Relaxed structures: C34H16

Biaxial strain was applied to C34H16 in the (001) plane. Positive strain is tensile. The atoms and the rest of the lattice relaxed, so that the only stress is the imposed one.

C34H16 (P21/c), relaxed in HSE06+D3 (VASP):
{"group": "P2_1/c", "cell": {"a": 11.516, "b": 5.158, "c": 15.705, "beta": 90.31}, "sites": [["C", "4e", 0.0115, 0.5704, 0.1675], ["C", "4e", 0.0132, 0.6275, 0.8927], ["C", "4e", 0.0558, 0.0152, 0.0173], ["C", "4e", 0.077, 0.2097, 0.0805], ["C", "4e", 0.1185, 0.5966, 0.2028], ["C", "4e", 0.1287, 0.6634, 0.926], ["C", "4e", 0.1493, 0.6443, 0.4888], ["C", "4e", 0.19, 0.2366, 0.1169], ["C", "4e", 0.2101, 0.0723, 0.6802], ["C", "4e", 0.2224, 0.5146, 0.8966], ["C", "4e", 0.2629, 0.6134, 0.5233], ["C", "4e", 0.2828, 0.0746, 0.0911], ["C", "4e", 0.3196, 0.0509, 0.719], ["C", "4e", 0.3326, 0.5532, 0.9282], ["C", "4e", 0.3527, 0.7363, 0.9913], ["C", "4e", 0.3895, 0.1006, 0.132], ["C", "4e", 0.4078, 0.2147, 0.6953], ["H", "4e", 0.0552, 0.2061, 0.3141], ["H", "4e", 0.1356, 0.7489, 0.2484], ["H", "4e", 0.2095, 0.1317, 0.3482], ["H", "4e", 0.3323, 0.5953, 0.2678], ["H", "4e", 0.404, 0.06, 0.4034], ["H", "4e", 0.4402, 0.7403, 0.5152], ["H", "4e", 0.4613, 0.524, 0.615], ["H", "4e", 0.4923, 0.1996, 0.7254]]}

C34H16 (P21/c), relaxed in rVV10 (our DFT code):
{"group": "P2_1/c", "cell": {"a": 11.487, "b": 5.105, "c": 15.47, "beta": 90.4}, "sites": [["C", "4e", 0.0115, 0.0888, 0.3319], ["C", "4e", 0.0135, 0.115, 0.6079], ["C", "4e", 0.0565, 0.516, 0.4828], ["C", "4e", 0.0777, 0.7166, 0.4193], ["C", "4e", 0.1196, 0.1155, 0.2964], ["C", "4e", 0.13, 0.1523, 0.5748], ["C", "4e", 0.1507, 0.1484, 0.0115], ["C", "4e", 0.1916, 0.744, 0.3828], ["C", "4e", 0.2117, 0.5589, 0.8187], ["C", "4e", 0.2246, 0.5012, 0.1045], ["C", "4e", 0.2655, 0.1164, 0.9771], ["C", "4e", 0.2852, 0.5768, 0.4087], ["C", "4e", 0.3218, 0.538, 0.7793], ["C", "4e", 0.3359, 0.0389, 0.5731], ["C", "4e", 0.3563, 0.2283, 0.5097], ["C", "4e", 0.3928, 0.6034, 0.3673], ["C", "4e", 0.4109, 0.7068, 0.8032], ["H", "4e", 0.0557, 0.7284, 0.1867], ["H", "4e", 0.1373, 0.2275, 0.7508], ["H", "4e", 0.2119, 0.652, 0.1532], ["H", "4e", 0.3343, 0.1117, 0.2298], ["H", "4e", 0.4081, 0.5778, 0.0983], ["H", "4e", 0.4446, 0.2463, 0.9863], ["H", "4e", 0.4651, 0.0247, 0.8846], ["H", "4e", 0.4957, 0.6916, 0.7725]]}

C34H16 (P21/c), relaxed in r2SCAN+D3(BJ) (our DFT code):
{"group": "P2_1/c", "cell": {"a": 11.473, "b": 5.087, "c": 15.41, "beta": 90.24}, "sites": [["C", "4e", 0.0118, 0.087, 0.3321], ["C", "4e", 0.0132, 0.1162, 0.6077], ["C", "4e", 0.0563, 0.516, 0.4828], ["C", "4e", 0.0776, 0.7163, 0.4195], ["C", "4e", 0.1196, 0.1143, 0.2969], ["C", "4e", 0.1292, 0.1536, 0.5746], ["C", "4e", 0.15, 0.1479, 0.0115], ["C", "4e", 0.191, 0.744, 0.3831], ["C", "4e", 0.2112, 0.5593, 0.8193], ["C", "4e", 0.2233, 0.0007, 0.6043], ["C", "4e", 0.2643, 0.1156, 0.9771], ["C", "4e", 0.2841, 0.5773, 0.4089], ["C", "4e", 0.3209, 0.5382, 0.7799], ["C", "4e", 0.3342, 0.0412, 0.573], ["C", "4e", 0.3546, 0.2301, 0.5098], ["C", "4e", 0.3913, 0.6037, 0.3675], ["C", "4e", 0.4094, 0.7069, 0.8035], ["H", "4e", 0.055, 0.7258, 0.1865], ["H", "4e", 0.1372, 0.2293, 0.7514], ["H", "4e", 0.2104, 0.6495, 0.1528], ["H", "4e", 0.3332, 0.1109, 0.2305], ["H", "4e", 0.4058, 0.5749, 0.0982], ["H", "4e", 0.4426, 0.2441, 0.9866], ["H", "4e", 0.4629, 0.0246, 0.8844], ["H", "4e", 0.4938, 0.6922, 0.7727]]}

C34H16 (P21/c), relaxed in r2SCAN+rVV10 (our DFT code):
{"group": "P2_1/c", "cell": {"a": 11.476, "b": 5.083, "c": 15.345, "beta": 90.46}, "sites": [["C", "4e", 0.0119, 0.0902, 0.3323], ["C", "4e", 0.0131, 0.1141, 0.6076], ["C", "4e", 0.0563, 0.5162, 0.4829], ["C", "4e", 0.0776, 0.7176, 0.4197], ["C", "4e", 0.1197, 0.1178, 0.2973], ["C", "4e", 0.1291, 0.1519, 0.5747], ["C", "4e", 0.1499, 0.1485, 0.0117], ["C", "4e", 0.191, 0.7454, 0.3834], ["C", "4e", 0.2112, 0.5569, 0.8196], ["C", "4e", 0.2231, 0.502, 0.1045], ["C", "4e", 0.2642, 0.1161, 0.9775], ["C", "4e", 0.284, 0.5776, 0.4092], ["C", "4e", 0.3208, 0.5358, 0.7802], ["C", "4e", 0.334, 0.0389, 0.5735], ["C", "4e", 0.3545, 0.2289, 0.5103], ["C", "4e", 0.391, 0.6036, 0.3676], ["C", "4e", 0.4092, 0.7059, 0.8036], ["H", "4e", 0.0549, 0.7299, 0.1863], ["H", "4e", 0.1375, 0.2247, 0.7518], ["H", "4e", 0.2102, 0.6532, 0.1531], ["H", "4e", 0.3331, 0.1143, 0.2307], ["H", "4e", 0.4058, 0.5779, 0.0988], ["H", "4e", 0.4426, 0.2449, 0.9872], ["H", "4e", 0.4626, 0.0259, 0.8844], ["H", "4e", 0.4935, 0.6915, 0.7727]]}

C34H16 (P21/c), -0.75% biaxial strain in the (001) plane, relaxed in HSE06+D3 (VASP):
{"group": "P2_1/c", "cell": {"a": 11.43, "b": 5.135, "c": 15.761, "beta": 90.1}, "sites": [["C", "4e", 0.0101, 0.072, 0.3327], ["C", "4e", 0.0143, 0.1263, 0.6071], ["C", "4e", 0.056, 0.515, 0.4827], ["C", "4e", 0.0768, 0.7102, 0.4197], ["C", "4e", 0.1175, 0.0977, 0.2975], ["C", "4e", 0.1303, 0.1623, 0.574], ["C", "4e", 0.1504, 0.1454, 0.0111], ["C", "4e", 0.1902, 0.7363, 0.3833], ["C", "4e", 0.2098, 0.5726, 0.8199], ["C", "4e", 0.2249, 0.0133, 0.6035], ["C", "4e", 0.2645, 0.1147, 0.9767], ["C", "4e", 0.2837, 0.5729, 0.4088], ["C", "4e", 0.3195, 0.5528, 0.7808], ["C", "4e", 0.3356, 0.052, 0.5721], ["C", "4e", 0.3552, 0.2351, 0.5089], ["C", "4e", 0.3906, 0.5971, 0.3676], ["C", "4e", 0.4083, 0.7183, 0.8042], ["H", "4e", 0.0573, 0.7079, 0.1859], ["H", "4e", 0.1344, 0.2497, 0.7519], ["H", "4e", 0.2125, 0.6327, 0.1521], ["H", "4e", 0.3317, 0.0934, 0.232], ["H", "4e", 0.408, 0.5609, 0.0969], ["H", "4e", 0.4433, 0.2408, 0.9854], ["H", "4e", 0.4627, 0.0291, 0.8844], ["H", "4e", 0.4929, 0.7044, 0.7737]]}

C34H16 (P21/c), -0.75% biaxial strain in the (001) plane, relaxed in rVV10 (our DFT code):
{"group": "P2_1/c", "cell": {"a": 11.401, "b": 5.067, "c": 15.635, "beta": 90.62}, "sites": [["C", "4e", 0.0095, 0.0904, 0.3326], ["C", "4e", 0.015, 0.1143, 0.6075], ["C", "4e", 0.0567, 0.5159, 0.4827], ["C", "4e", 0.0773, 0.717, 0.4196], ["C", "4e", 0.1179, 0.1166, 0.2969], ["C", "4e", 0.132, 0.1523, 0.5745], ["C", "4e", 0.152, 0.1486, 0.0113], ["C", "4e", 0.1915, 0.744, 0.3829], ["C", "4e", 0.2109, 0.559, 0.8189], ["C", "4e", 0.2279, 0.5002, 0.1044], ["C", "4e", 0.2672, 0.1166, 0.9768], ["C", "4e", 0.2861, 0.5759, 0.4085], ["C", "4e", 0.3211, 0.5398, 0.779], ["C", "4e", 0.3397, 0.0407, 0.5731], ["C", "4e", 0.3593, 0.2294, 0.5097], ["C", "4e", 0.3937, 0.6004, 0.3665], ["C", "4e", 0.411, 0.7103, 0.8024], ["H", "4e", 0.0584, 0.7311, 0.1856], ["H", "4e", 0.1351, 0.2259, 0.7514], ["H", "4e", 0.2157, 0.6503, 0.1533], ["H", "4e", 0.333, 0.1096, 0.2296], ["H", "4e", 0.413, 0.5742, 0.0987], ["H", "4e", 0.4482, 0.2442, 0.9864], ["H", "4e", 0.4665, 0.0289, 0.8834], ["H", "4e", 0.4958, 0.6966, 0.7713]]}

C34H16 (P21/c), -0.75% biaxial strain in the (001) plane, relaxed in r2SCAN+D3(BJ) (our DFT code):
{"group": "P2_1/c", "cell": {"a": 11.393, "b": 5.049, "c": 15.55, "beta": 90.4}, "sites": [["C", "4e", 0.0103, 0.0889, 0.3326], ["C", "4e", 0.0143, 0.1151, 0.6074], ["C", "4e", 0.0565, 0.516, 0.4828], ["C", "4e", 0.0773, 0.7167, 0.4196], ["C", "4e", 0.1183, 0.1155, 0.2972], ["C", "4e", 0.1309, 0.1529, 0.5743], ["C", "4e", 0.1511, 0.1484, 0.0112], ["C", "4e", 0.1911, 0.7439, 0.3831], ["C", "4e", 0.2107, 0.5595, 0.8192], ["C", "4e", 0.226, 0.0005, 0.6041], ["C", "4e", 0.2659, 0.1163, 0.9768], ["C", "4e", 0.2851, 0.5762, 0.4086], ["C", "4e", 0.3206, 0.5399, 0.7795], ["C", "4e", 0.3374, 0.0415, 0.5729], ["C", "4e", 0.3573, 0.23, 0.5096], ["C", "4e", 0.3923, 0.6009, 0.3668], ["C", "4e", 0.4098, 0.7101, 0.8027], ["H", "4e", 0.0571, 0.7289, 0.1856], ["H", "4e", 0.1356, 0.2277, 0.7516], ["H", "4e", 0.2136, 0.6494, 0.1528], ["H", "4e", 0.3324, 0.1091, 0.2301], ["H", "4e", 0.41, 0.5735, 0.0983], ["H", "4e", 0.4457, 0.2436, 0.9865], ["H", "4e", 0.4646, 0.0284, 0.8835], ["H", "4e", 0.4942, 0.6967, 0.7716]]}

C34H16 (P21/c), -0.75% biaxial strain in the (001) plane, relaxed in r2SCAN+rVV10 (our DFT code):
{"group": "P2_1/c", "cell": {"a": 11.392, "b": 5.045, "c": 15.488, "beta": 90.6}, "sites": [["C", "4e", 0.0107, 0.0914, 0.3327], ["C", "4e", 0.014, 0.1135, 0.6074], ["C", "4e", 0.0565, 0.5159, 0.4828], ["C", "4e", 0.0775, 0.7174, 0.4198], ["C", "4e", 0.1188, 0.118, 0.2974], ["C", "4e", 0.1307, 0.1513, 0.5745], ["C", "4e", 0.1511, 0.1494, 0.0114], ["C", "4e", 0.1913, 0.7445, 0.3833], ["C", "4e", 0.211, 0.5581, 0.8195], ["C", "4e", 0.2257, 0.5021, 0.1045], ["C", "4e", 0.2658, 0.1175, 0.9771], ["C", "4e", 0.2851, 0.5757, 0.4089], ["C", "4e", 0.3208, 0.5387, 0.7797], ["C", "4e", 0.3371, 0.0388, 0.5734], ["C", "4e", 0.3572, 0.228, 0.5101], ["C", "4e", 0.3923, 0.6001, 0.367], ["C", "4e", 0.4099, 0.7101, 0.8029], ["H", "4e", 0.0567, 0.7323, 0.1856], ["H", "4e", 0.1364, 0.2241, 0.752], ["H", "4e", 0.2132, 0.6527, 0.1532], ["H", "4e", 0.3326, 0.1108, 0.2301], ["H", "4e", 0.4097, 0.577, 0.0991], ["H", "4e", 0.4458, 0.2456, 0.9871], ["H", "4e", 0.4645, 0.0303, 0.8836], ["H", "4e", 0.4944, 0.697, 0.7717]]}

C34H16 (P21/c), -1.5% biaxial strain in the (001) plane, relaxed in HSE06+D3 (VASP):
{"group": "P2_1/c", "cell": {"a": 11.344, "b": 5.096, "c": 15.955, "beta": 90.33}, "sites": [["C", "4e", 0.0071, 0.0726, 0.3334], ["C", "4e", 0.0164, 0.1264, 0.6068], ["C", "4e", 0.0562, 0.515, 0.4826], ["C", "4e", 0.0759, 0.7102, 0.4198], ["C", "4e", 0.1147, 0.098, 0.2979], ["C", "4e", 0.1329, 0.1631, 0.5737], ["C", "4e", 0.1519, 0.145, 0.0107], ["C", "4e", 0.1896, 0.7361, 0.3831], ["C", "4e", 0.2082, 0.5731, 0.8199], ["C", "4e", 0.2289, 0.0155, 0.6031], ["C", "4e", 0.2663, 0.1144, 0.9762], ["C", "4e", 0.2843, 0.5722, 0.4082], ["C", "4e", 0.3179, 0.5546, 0.7804], ["C", "4e", 0.34, 0.0548, 0.5716], ["C", "4e", 0.3585, 0.2369, 0.5083], ["C", "4e", 0.391, 0.5946, 0.3665], ["C", "4e", 0.4077, 0.7213, 0.8032], ["H", "4e", 0.0611, 0.7093, 0.1848], ["H", "4e", 0.1308, 0.2492, 0.7524], ["H", "4e", 0.2174, 0.6294, 0.1518], ["H", "4e", 0.3294, 0.0915, 0.2317], ["H", "4e", 0.4136, 0.5563, 0.0965], ["H", "4e", 0.4469, 0.2381, 0.9848], ["H", "4e", 0.4639, 0.0325, 0.8829], ["H", "4e", 0.4922, 0.7087, 0.7723]]}

C34H16 (P21/c), -1.5% biaxial strain in the (001) plane, relaxed in rVV10 (our DFT code):
{"group": "P2_1/c", "cell": {"a": 11.315, "b": 5.029, "c": 15.806, "beta": 90.82}, "sites": [["C", "4e", 0.0078, 0.0916, 0.3331], ["C", "4e", 0.0163, 0.1137, 0.6071], ["C", "4e", 0.0569, 0.5157, 0.4827], ["C", "4e", 0.077, 0.7171, 0.4197], ["C", "4e", 0.1165, 0.1169, 0.2973], ["C", "4e", 0.1338, 0.1521, 0.5743], ["C", "4e", 0.1533, 0.1493, 0.0111], ["C", "4e", 0.1916, 0.7432, 0.3829], ["C", "4e", 0.2103, 0.5602, 0.8189], ["C", "4e", 0.2309, 0.0004, 0.6044], ["C", "4e", 0.2689, 0.1174, 0.9766], ["C", "4e", 0.287, 0.574, 0.4082], ["C", "4e", 0.3206, 0.543, 0.7787], ["C", "4e", 0.3433, 0.0419, 0.5732], ["C", "4e", 0.3622, 0.2296, 0.5096], ["C", "4e", 0.3947, 0.5964, 0.3659], ["C", "4e", 0.4112, 0.7151, 0.8017], ["H", "4e", 0.0608, 0.7334, 0.1847], ["H", "4e", 0.1333, 0.2255, 0.7519], ["H", "4e", 0.2193, 0.649, 0.1533], ["H", "4e", 0.3319, 0.1061, 0.2293], ["H", "4e", 0.4175, 0.5715, 0.0991], ["H", "4e", 0.4516, 0.2431, 0.9867], ["H", "4e", 0.4681, 0.0342, 0.8825], ["H", "4e", 0.4961, 0.703, 0.7703]]}

C34H16 (P21/c), -1.5% biaxial strain in the (001) plane, relaxed in r2SCAN+D3(BJ) (our DFT code):
{"group": "P2_1/c", "cell": {"a": 11.307, "b": 5.011, "c": 15.72, "beta": 90.63}, "sites": [["C", "4e", 0.0083, 0.0906, 0.3333], ["C", "4e", 0.0158, 0.1144, 0.607], ["C", "4e", 0.0567, 0.5158, 0.4827], ["C", "4e", 0.0769, 0.7171, 0.4199], ["C", "4e", 0.1167, 0.1165, 0.2977], ["C", "4e", 0.1329, 0.1528, 0.5741], ["C", "4e", 0.1524, 0.1488, 0.011], ["C", "4e", 0.1911, 0.7438, 0.3832], ["C", "4e", 0.2099, 0.56, 0.8194], ["C", "4e", 0.2292, 0.0014, 0.604], ["C", "4e", 0.2677, 0.1166, 0.9767], ["C", "4e", 0.286, 0.575, 0.4084], ["C", "4e", 0.3198, 0.5423, 0.7793], ["C", "4e", 0.3411, 0.0433, 0.5731], ["C", "4e", 0.3603, 0.231, 0.5096], ["C", "4e", 0.3932, 0.5976, 0.3661], ["C", "4e", 0.4098, 0.7141, 0.8021], ["H", "4e", 0.0598, 0.7317, 0.1845], ["H", "4e", 0.1335, 0.2264, 0.7523], ["H", "4e", 0.2174, 0.6478, 0.1528], ["H", "4e", 0.3311, 0.1063, 0.2299], ["H", "4e", 0.4148, 0.5698, 0.0988], ["H", "4e", 0.4493, 0.2416, 0.9868], ["H", "4e", 0.466, 0.033, 0.8825], ["H", "4e", 0.4943, 0.7024, 0.7706]]}

C34H16 (P21/c), -1.5% biaxial strain in the (001) plane, relaxed in r2SCAN+rVV10 (our DFT code):
{"group": "P2_1/c", "cell": {"a": 11.307, "b": 5.007, "c": 15.654, "beta": 90.77}, "sites": [["C", "4e", 0.0088, 0.0933, 0.3334], ["C", "4e", 0.0154, 0.1125, 0.6069], ["C", "4e", 0.0567, 0.5159, 0.4828], ["C", "4e", 0.0771, 0.718, 0.42], ["C", "4e", 0.1173, 0.119, 0.2978], ["C", "4e", 0.1326, 0.1511, 0.5742], ["C", "4e", 0.1523, 0.1497, 0.0112], ["C", "4e", 0.1913, 0.7444, 0.3833], ["C", "4e", 0.2103, 0.5586, 0.8195], ["C", "4e", 0.2289, 0.5011, 0.1043], ["C", "4e", 0.2676, 0.1176, 0.9769], ["C", "4e", 0.286, 0.5745, 0.4085], ["C", "4e", 0.3201, 0.5413, 0.7792], ["C", "4e", 0.3409, 0.041, 0.5735], ["C", "4e", 0.3603, 0.2294, 0.51], ["C", "4e", 0.3932, 0.5964, 0.366], ["C", "4e", 0.4099, 0.7145, 0.8018], ["H", "4e", 0.0593, 0.7353, 0.1845], ["H", "4e", 0.1344, 0.2228, 0.7525], ["H", "4e", 0.2169, 0.651, 0.1532], ["H", "4e", 0.3314, 0.1079, 0.2296], ["H", "4e", 0.4146, 0.5725, 0.0996], ["H", "4e", 0.4494, 0.2428, 0.9873], ["H", "4e", 0.4659, 0.0354, 0.8823], ["H", "4e", 0.4944, 0.7034, 0.7701]]}

C34H16 (P21/c), -2.25% biaxial strain in the (001) plane, relaxed in HSE06+D3 (VASP):
{"group": "P2_1/c", "cell": {"a": 11.257, "b": 5.057, "c": 16.16, "beta": 90.61}, "sites": [["C", "4e", 0.0051, 0.0727, 0.334], ["C", "4e", 0.0179, 0.1267, 0.6065], ["C", "4e", 0.0563, 0.5145, 0.4826], ["C", "4e", 0.0755, 0.7094, 0.4199], ["C", "4e", 0.1131, 0.0968, 0.2984], ["C", "4e", 0.1348, 0.1635, 0.5735], ["C", "4e", 0.1531, 0.1458, 0.0106], ["C", "4e", 0.1895, 0.7339, 0.3832], ["C", "4e", 0.2073, 0.5761, 0.82], ["C", "4e", 0.2322, 0.0174, 0.6033], ["C", "4e", 0.2679, 0.116, 0.976], ["C", "4e", 0.285, 0.5687, 0.4079], ["C", "4e", 0.3169, 0.5605, 0.7802], ["C", "4e", 0.3437, 0.0566, 0.5718], ["C", "4e", 0.3614, 0.2369, 0.5084], ["C", "4e", 0.3915, 0.5874, 0.3657], ["C", "4e", 0.4073, 0.7297, 0.8023], ["H", "4e", 0.0637, 0.7106, 0.1839], ["H", "4e", 0.1287, 0.2497, 0.2531], ["H", "4e", 0.2214, 0.6259, 0.1522], ["H", "4e", 0.3279, 0.0849, 0.2315], ["H", "4e", 0.4184, 0.5525, 0.0971], ["H", "4e", 0.4503, 0.2376, 0.9851], ["H", "4e", 0.4648, 0.0418, 0.8816], ["H", "4e", 0.4917, 0.7201, 0.771]]}

C34H16 (P21/c), -2.25% biaxial strain in the (001) plane, relaxed in rVV10 (our DFT code):
{"group": "P2_1/c", "cell": {"a": 11.229, "b": 4.991, "c": 16.001, "beta": 90.95}, "sites": [["C", "4e", 0.0053, 0.093, 0.334], ["C", "4e", 0.0181, 0.1131, 0.6066], ["C", "4e", 0.0571, 0.5158, 0.4826], ["C", "4e", 0.0764, 0.7176, 0.4199], ["C", "4e", 0.1143, 0.1178, 0.2979], ["C", "4e", 0.1361, 0.1525, 0.5738], ["C", "4e", 0.1547, 0.149, 0.0107], ["C", "4e", 0.1912, 0.7433, 0.3829], ["C", "4e", 0.209, 0.5605, 0.819], ["C", "4e", 0.2346, 0.0025, 0.6039], ["C", "4e", 0.2708, 0.1166, 0.9762], ["C", "4e", 0.2878, 0.5735, 0.4077], ["C", "4e", 0.3194, 0.545, 0.7783], ["C", "4e", 0.3475, 0.0456, 0.5729], ["C", "4e", 0.3655, 0.2326, 0.5093], ["C", "4e", 0.3953, 0.5935, 0.3648], ["C", "4e", 0.4108, 0.7188, 0.8006], ["H", "4e", 0.0641, 0.7356, 0.1835], ["H", "4e", 0.1304, 0.2242, 0.7526], ["H", "4e", 0.2237, 0.6462, 0.1529], ["H", "4e", 0.33, 0.1038, 0.229], ["H", "4e", 0.423, 0.5652, 0.0991], ["H", "4e", 0.4554, 0.2385, 0.9866], ["H", "4e", 0.4694, 0.0383, 0.8809], ["H", "4e", 0.4956, 0.7085, 0.7688]]}

C34H16 (P21/c), -2.25% biaxial strain in the (001) plane, relaxed in r2SCAN+D3(BJ) (our DFT code):
{"group": "P2_1/c", "cell": {"a": 11.22, "b": 4.973, "c": 15.899, "beta": 90.85}, "sites": [["C", "4e", 0.0059, 0.0923, 0.3341], ["C", "4e", 0.0175, 0.1136, 0.6065], ["C", "4e", 0.0568, 0.5158, 0.4827], ["C", "4e", 0.0763, 0.7175, 0.4201], ["C", "4e", 0.1145, 0.1175, 0.2983], ["C", "4e", 0.1351, 0.153, 0.5738], ["C", "4e", 0.1538, 0.1489, 0.0107], ["C", "4e", 0.1908, 0.7437, 0.3833], ["C", "4e", 0.2087, 0.5604, 0.8195], ["C", "4e", 0.2329, 0.0031, 0.6039], ["C", "4e", 0.2694, 0.1165, 0.9763], ["C", "4e", 0.2867, 0.5741, 0.4081], ["C", "4e", 0.3186, 0.5446, 0.7789], ["C", "4e", 0.3453, 0.0461, 0.573], ["C", "4e", 0.3635, 0.2328, 0.5095], ["C", "4e", 0.3938, 0.5945, 0.3653], ["C", "4e", 0.4094, 0.718, 0.8012], ["H", "4e", 0.0629, 0.7344, 0.1833], ["H", "4e", 0.1308, 0.2248, 0.7531], ["H", "4e", 0.2218, 0.6453, 0.1527], ["H", "4e", 0.3291, 0.1037, 0.2296], ["H", "4e", 0.4201, 0.5647, 0.0991], ["H", "4e", 0.4529, 0.2385, 0.9868], ["H", "4e", 0.4673, 0.0371, 0.8813], ["H", "4e", 0.4938, 0.7079, 0.7693]]}

C34H16 (P21/c), -2.25% biaxial strain in the (001) plane, relaxed in r2SCAN+rVV10 (our DFT code):
{"group": "P2_1/c", "cell": {"a": 11.22, "b": 4.969, "c": 15.832, "beta": 90.96}, "sites": [["C", "4e", 0.0066, 0.0954, 0.3343], ["C", "4e", 0.017, 0.1115, 0.6064], ["C", "4e", 0.0569, 0.516, 0.4827], ["C", "4e", 0.0766, 0.7187, 0.4203], ["C", "4e", 0.1153, 0.1206, 0.2985], ["C", "4e", 0.1347, 0.1511, 0.5738], ["C", "4e", 0.1537, 0.1497, 0.0109], ["C", "4e", 0.1912, 0.7449, 0.3835], ["C", "4e", 0.2093, 0.5584, 0.8197], ["C", "4e", 0.2323, 0.0002, 0.604], ["C", "4e", 0.2694, 0.1172, 0.9766], ["C", "4e", 0.2869, 0.5741, 0.4083], ["C", "4e", 0.3192, 0.5427, 0.7791], ["C", "4e", 0.3449, 0.0436, 0.5734], ["C", "4e", 0.3635, 0.2313, 0.5099], ["C", "4e", 0.394, 0.594, 0.3653], ["C", "4e", 0.4098, 0.7175, 0.8012], ["H", "4e", 0.0622, 0.7385, 0.1831], ["H", "4e", 0.1319, 0.2208, 0.7533], ["H", "4e", 0.2211, 0.6492, 0.153], ["H", "4e", 0.3298, 0.1063, 0.2296], ["H", "4e", 0.4198, 0.568, 0.0998], ["H", "4e", 0.4531, 0.2395, 0.9874], ["H", "4e", 0.4674, 0.0391, 0.8812], ["H", "4e", 0.4942, 0.708, 0.7691]]}

C34H16 (P21/c), -2.25% biaxial strain in the (001) plane, other dimensions held, relaxed in HSE06+D3 (VASP):
{"group": "P2_1/c", "cell": {"a": 11.258, "b": 5.057, "c": 15.671, "beta": 90.19}, "sites": [["C", "4e", 0.008, 0.5834, 0.1672], ["C", "4e", 0.016, 0.6196, 0.8929], ["C", "4e", 0.0567, 0.0164, 0.0176], ["C", "4e", 0.0769, 0.2153, 0.0808], ["C", "4e", 0.1165, 0.6098, 0.2036], ["C", "4e", 0.1336, 0.6591, 0.9265], ["C", "4e", 0.1531, 0.6448, 0.4896], ["C", "4e", 0.1916, 0.2429, 0.1183], ["C", "4e", 0.2104, 0.0637, 0.6824], ["C", "4e", 0.2303, 0.5104, 0.897], ["C", "4e", 0.2687, 0.6112, 0.5245], ["C", "4e", 0.2869, 0.078, 0.0934], ["C", "4e", 0.3207, 0.0449, 0.7233], ["C", "4e", 0.3425, 0.5536, 0.9285], ["C", "4e", 0.3617, 0.7399, 0.9921], ["C", "4e", 0.3945, 0.1015, 0.1362], ["C", "4e", 0.4112, 0.2128, 0.7007], ["H", "4e", 0.0606, 0.2221, 0.3153], ["H", "4e", 0.1333, 0.7347, 0.7493], ["H", "4e", 0.2183, 0.1383, 0.3482], ["H", "4e", 0.332, 0.6018, 0.2731], ["H", "4e", 0.4166, 0.0575, 0.4033], ["H", "4e", 0.451, 0.7319, 0.5157], ["H", "4e", 0.468, 0.5263, 0.62], ["H", "4e", 0.4962, 0.2002, 0.7327]]}

C34H16 (P21/c), -2.25% biaxial strain in the (001) plane, other dimensions held, relaxed in rVV10 (our DFT code):
{"group": "P2_1/c", "cell": {"a": 11.229, "b": 4.991, "c": 15.467, "beta": 90.4}, "sites": [["C", "4e", 0.0084, 0.1036, 0.3325], ["C", "4e", 0.016, 0.1064, 0.6075], ["C", "4e", 0.0575, 0.5173, 0.4825], ["C", "4e", 0.0779, 0.7228, 0.4191], ["C", "4e", 0.1181, 0.1307, 0.2959], ["C", "4e", 0.1347, 0.1477, 0.5744], ["C", "4e", 0.1546, 0.1487, 0.011], ["C", "4e", 0.1934, 0.7487, 0.8816], ["C", "4e", 0.2123, 0.5488, 0.8169], ["C", "4e", 0.2323, 0.5058, 0.1044], ["C", "4e", 0.2714, 0.1139, 0.9761], ["C", "4e", 0.2897, 0.5811, 0.4068], ["C", "4e", 0.3233, 0.5303, 0.7753], ["C", "4e", 0.3458, 0.0392, 0.5731], ["C", "4e", 0.3653, 0.232, 0.5092], ["C", "4e", 0.3982, 0.6056, 0.3634], ["C", "4e", 0.4147, 0.7032, 0.7982], ["H", "4e", 0.0606, 0.7472, 0.1847], ["H", "4e", 0.1356, 0.2079, 0.7505], ["H", "4e", 0.2202, 0.6593, 0.1535], ["H", "4e", 0.3344, 0.1203, 0.2248], ["H", "4e", 0.4205, 0.5749, 0.0993], ["H", "4e", 0.4556, 0.238, 0.9861], ["H", "4e", 0.4724, 0.0255, 0.88], ["H", "4e", 0.4998, 0.1897, 0.7341]]}

C34H16 (P21/c), -2.25% biaxial strain in the (001) plane, other dimensions held, relaxed in r2SCAN+D3(BJ) (our DFT code):
{"group": "P2_1/c", "cell": {"a": 11.221, "b": 4.973, "c": 15.403, "beta": 90.26}, "sites": [["C", "4e", 0.0089, 0.1016, 0.3326], ["C", "4e", 0.0156, 0.1076, 0.6075], ["C", "4e", 0.0572, 0.5173, 0.4826], ["C", "4e", 0.0778, 0.7223, 0.4193], ["C", "4e", 0.1182, 0.1294, 0.2963], ["C", "4e", 0.1337, 0.1488, 0.5743], ["C", "4e", 0.1537, 0.1483, 0.011], ["C", "4e", 0.1929, 0.7489, 0.882], ["C", "4e", 0.212, 0.5492, 0.8175], ["C", "4e", 0.2307, 0.5044, 0.1042], ["C", "4e", 0.2701, 0.1135, 0.9762], ["C", "4e", 0.2886, 0.5815, 0.4072], ["C", "4e", 0.3227, 0.53, 0.7762], ["C", "4e", 0.3437, 0.0407, 0.5731], ["C", "4e", 0.3634, 0.2329, 0.5094], ["C", "4e", 0.3968, 0.6063, 0.364], ["C", "4e", 0.4135, 0.7026, 0.799], ["H", "4e", 0.0597, 0.7446, 0.1847], ["H", "4e", 0.1357, 0.2099, 0.751], ["H", "4e", 0.2184, 0.6573, 0.1532], ["H", "4e", 0.3337, 0.1202, 0.2259], ["H", "4e", 0.4178, 0.5732, 0.0992], ["H", "4e", 0.4532, 0.2372, 0.9864], ["H", "4e", 0.4704, 0.0245, 0.8804], ["H", "4e", 0.4986, 0.6892, 0.7668]]}
